Cubic HgPb3S4 from first principles

This crystal was modelled from PbS (R3m) by replacing 25% of the Pb by Hg in an ordered pattern.

The geometry is from PBEsol (VASP, 450 eV cutoff) under symmetry constraints. Values from the machine-learned potential PET-OMat-S follow a separate relaxation.

Computing times, on virtual CPUs of a shared server
Method | k-points | One run
PBEsol (VASP) | 7×7×7 | 1.7 min on 1 CPU
SCAN (VASP) | 7×7×7 | 3.2 min on 1 CPU
PET-OMat-S | n/a | under 1 s on 1 CPU
One run is the wall time to compute the 8-atom cell from scratch, at fixed geometry with those k-points, plus any analysis of its bands, orbitals and charges, which differs between methods.

A machine-learned potential finds that this structure, once disturbed, distorts and gains at least 38 meV per atom. The density of states is a broadened average over interpolated bands, and can be 20% or more from the value at the Fermi level itself. The formation energy's elemental references include the S8 molecule.

The crystal is cubic (Pm-3m). Its primitive cell in POSCAR format:
HgPb3S4
1.0
4.101 2.3677 -3.3485
0 4.7355 3.3485
4.101 -2.3677 3.3485
S Hg Pb
4 1 3
Direct
0.4778 0.5222 0.5222
0.4778 0.0222 0.0222
0.9778 0.5222 0.0222
0.9778 0.0222 0.5222
0.9778 0.0222 0.0222
0.9778 0.5222 0.5222
0.4778 0.0222 0.5222
0.4778 0.5222 0.0222

Property | PBEsol | PET-OMat-S
Formation energy (eV/atom) | −0.402 | −0.380
Volume per atom (Å³) | 24.39 | 25.93
Bulk modulus (GPa) | 62 | 55
Density of states within 0.4 eV of E_F (states/eV per atom) | 0.18 | n/a
Shear modulus (GPa) | 27 | 25

It has no band gap in PBEsol.

At 0 K, PBEsol finds no imaginary vibration at the zone centre, though PET-OMat-S finds it unstable, with imaginary vibration at the zone centre (down to 32i cm⁻¹).